PdIn2 (Fm-3m)

PdIn2 was built from PdAl2 (Fm-3m) by replacing Al by In.

Method
r2SCAN: meta-GGA DFT (VASP), gave the structure
PBEsol: plane-wave DFT (VASP), relaxed for itself
PET-OMAD-S: machine-learned potential, relaxed for itself

Computing times, on virtual CPUs of a shared Intel Xeon server
Method | k-points | One run
r2SCAN (VASP) | 11×11×11 | 67 s on 1 CPU
PBEsol (VASP) | 11×11×11 | 20 s on 1 CPU
MVS (VASP) | 11×11×11 | 61 s on 1 CPU
LAK (VASP) | 11×11×11 | 2.6 min on 1 CPU
HSE06 (VASP) | 10×10×10 | 10 min on 8 CPUs
PET-OMAD-S | n/a | under 1 s on 1 CPU
One run is the wall time to compute the 3-atom cell from scratch, at fixed geometry with those k-points, plus any analysis of its bands, orbitals and charges, which differs between methods. HSE06 (VASP) takes its exact exchange from every second k-point along each axis.

The thermal expansion is from quasi-harmonic theory to first order, for the perfect crystal. Against 74 measured crystals, r2SCAN's mean coefficient was typically 10% off, and one time in ten 30% or more. PBEsol's was no worse, at 9% and 21%. The phonons were computed in supercells, with k-meshes of their own and a smearing of 0.3 eV. The learned potential's expansion is only a rough guide: typically 10% off PBEsol's, and at times a third or more. A metal's electrons add a small part, which the learned potential leaves out. The heat capacity is that of harmonic phonons and any free electrons at the static lattice, with the work of expansion. Against 65 measured crystals, the heat capacity in r2SCAN or PBEsol was typically 1.5% off, and one time in ten 5% or more.

Structure
Cubic, Fm-3m (No. 225), with a = 6.403 Å
In 8c (1/4, 1/4, 1/4)
Pd 4a (0, 0, 0)

Stability
At 0 K, r2SCAN finds no imaginary vibration at the zone centre.

Properties
Formation energy (eV/atom): r2SCAN gives −0.475, PBEsol gives −0.407, PET-OMAD-S gives −0.402
Volume per atom (Å³): r2SCAN gives 21.88, PBEsol gives 21.41, PET-OMAD-S gives 21.43
Mean linear thermal expansion coefficient at 300 K (10⁻⁶/K): r2SCAN gives 13.9, PBEsol gives 13.5, PET-OMAD-S gives 18.7
Heat capacity at constant pressure at 300 K (J/(K·mol of atoms)): r2SCAN gives 25.2, PBEsol gives 25.1, PET-OMAD-S gives 25.3

It has no band gap in r2SCAN. It has none in HSE06 either. LAK in the program VASP disagrees on the volume per atom, giving 23.75 Å³.